Relaxed structures: Au

Films of Au with (111) faces were cut to different thicknesses. Each has the bulk's composition, and bare surfaces. The in-plane lattice was held at the bulk's, and all atoms relaxed.

Au (Fm-3m), relaxed in PBEsol+D3(BJ) (Quantum ESPRESSO):
{"group": "Fm-3m", "cell": {"a": 4.033}, "sites": [["Au", "4a", 0, 0, 0]]}

The (111) surface of Au (Fm-3m), 7.1 Å film, relaxed in r2SCAN (VASP):
3
Lattice="2.9177 0 0 -1.4589 2.5268 0 0 0 17.7379" pbc="T T F"
Au 0 1.685 6.466
Au 1.459 0.842 8.869
Au 0 0 11.271

The (111) surface of Au (Fm-3m), 9.5 Å film, relaxed in r2SCAN (VASP):
4
Lattice="2.9177 0 0 -1.4589 2.5268 0 0 0 20.1068" pbc="T T F"
Au 0 1.685 6.487
Au 1.459 0.842 8.88
Au 0 0 11.227
Au 0 1.685 13.62

The (111) surface of Au (Fm-3m), 11.8 Å film, relaxed in r2SCAN (VASP):
5
Lattice="2.9177 0 0 -1.4589 2.5268 0 0 0 22.4758" pbc="T T F"
Au 0 1.685 6.489
Au 1.459 0.842 8.884
Au 0 0 11.238
Au 0 1.685 13.591
Au 1.459 0.842 15.987

The (111) surface of Au (Fm-3m), 14.2 Å film, relaxed in r2SCAN (VASP):
6
Lattice="2.9177 0 0 -1.4589 2.5268 0 0 0 24.8447" pbc="T T F"
Au 0 1.685 6.469
Au 1.459 0.842 8.876
Au 0 0 11.244
Au 0 1.685 13.601
Au 1.459 0.842 15.969
Au 0 0 18.376

The (111) surface of Au (Fm-3m), 14.2 Å film, relaxed in PBEsol+D3(BJ) (Quantum ESPRESSO):
6
Lattice="2.8518 0 0 -1.4259 2.4697 0 0 0 24.8447" pbc="T T F"
Au 0 1.646 6.557
Au 1.426 0.823 8.935
Au 0 0 11.262
Au 0 1.646 13.582
Au 1.426 0.823 15.91
Au 0 0 18.288
